Crystal record: Cd2Zn3Se2Te3 (R3m)

The starting structure is that of ZnTe (F-43m), with 2/5 of the Te replaced by Se and 2/5 of the Zn replaced by Cd in one ordered arrangement.

Method
VASP relaxed the cell in PBE, with PBE PAW potentials (Zn, Se, Cd, Te), a 450 eV cutoff, Gaussian smearing of 0.02 eV. A copy was also relaxed with the machine-learned potential MACE-MPA-0.

Computing times, on virtual CPUs of a shared server
Method | k-points | One run
PBE (VASP) | 6×6×6 | 5.1 min on 1 CPU
MACE-MPA-0 | n/a | under 1 s on 1 CPU
One run is the wall time to compute the 10-atom cell from scratch, at fixed geometry with those k-points, plus any analysis of its bands, orbitals and charges, which differs between methods.

Spin-orbit coupling is left out of the properties listed below, though the crystal holds Te.

Structure
The crystal is trigonal (R3m). Its primitive cell in JSON:
{"lattice_angstrom": [[-4.3706, 0.0, 0.0], [2.1853, -3.785, 0.0], [2.1853, 1.2617, 17.9143]], "species": ["Zn", "Zn", "Zn", "Se", "Se", "Cd", "Cd", "Te", "Te", "Te"], "fractional": [[0.9964, 0.4982, 0.4946], [0.1974, 0.0987, 0.2961], [0.4123, 0.7062, 0.1185], [0.0886, 0.5443, 0.6329], [0.5048, 0.7524, 0.2572], [0.6067, 0.3034, 0.9101], [0.7895, 0.8948, 0.6843], [0.8954, 0.9477, 0.843], [0.2967, 0.1484, 0.4451], [0.7122, 0.3561, 0.0683]]}

Stability
At 0 K, PBE finds no imaginary vibration at the zone centre.

Properties
Method | Band gap (eV) | Formation energy (eV/atom) | Volume per atom (Å³) | Bulk modulus (GPa)
PBE | 0.19 | −0.513 | 29.64 | 43
MACE-MPA-0 | n/a | −0.543 | 29.87 | 43

The PBE gap is so narrow that the bands may be crossed or inverted.